Relaxed structures: GaAl4P3As2

Biaxial strain was applied to GaAl4P3As2 in the (001) plane. Positive strain is tensile. Indices refer to the conventional cell of the ordered crystal (Imm2). The atoms and the rest of the lattice relaxed, so that the only stress is the imposed one.

GaAl4P3As2 (Imm2), +1% biaxial strain in the (001) plane, relaxed in PBE (VASP):
{"group": "Imm2", "cell": {"a": 3.997, "b": 19.976, "c": 5.542}, "sites": [["Al", "4d", 0, 0.2035, 0.9925], ["Al", "4d", 0, 0.4, 0.0109], ["As", "4d", 0, 0.1018, 0.2504], ["Ga", "2a", 0, 0, 0.9932], ["P", "2b", 0, 0.5, 0.2492], ["P", "4d", 0, 0.2998, 0.25]]}

GaAl4P3As2 (Imm2), +2% biaxial strain in the (001) plane, relaxed in PBE (VASP):
{"group": "Imm2", "cell": {"a": 4.037, "b": 20.173, "c": 5.489}, "sites": [["Al", "4d", 0, 0.2035, 0.0074], ["Al", "4d", 0, 0.4, 0.9891], ["As", "4d", 0, 0.1018, 0.7495], ["Ga", "2a", 0, 0, 0.0069], ["P", "2b", 0, 0.5, 0.7512], ["P", "4d", 0, 0.2998, 0.7499]]}

GaAl4P3As2 (Imm2), +3% biaxial strain in the (001) plane, relaxed in PBE (VASP):
{"group": "Imm2", "cell": {"a": 4.076, "b": 20.371, "c": 5.434}, "sites": [["Al", "4d", 0, 0.2035, 0.0075], ["Al", "4d", 0, 0.4, 0.989], ["As", "4d", 0, 0.1018, 0.7493], ["Ga", "2a", 0, 0, 0.007], ["P", "2b", 0, 0.5, 0.7516], ["P", "4d", 0, 0.2998, 0.7499]]}

GaAl4P3As2 (Imm2), +3% biaxial strain in the (001) plane, other dimensions held, relaxed in PBE (VASP):
{"group": "Imm2", "cell": {"a": 4.076, "b": 20.371, "c": 5.595}, "sites": [["Al", "4d", 0, 0.2035, 0.0073], ["Al", "4d", 0, 0.3999, 0.9892], ["As", "4d", 0, 0.1018, 0.7493], ["Ga", "2a", 0, 0, 0.0068], ["P", "2b", 0, 0.5, 0.7515], ["P", "4d", 0, 0.2997, 0.7501]]}
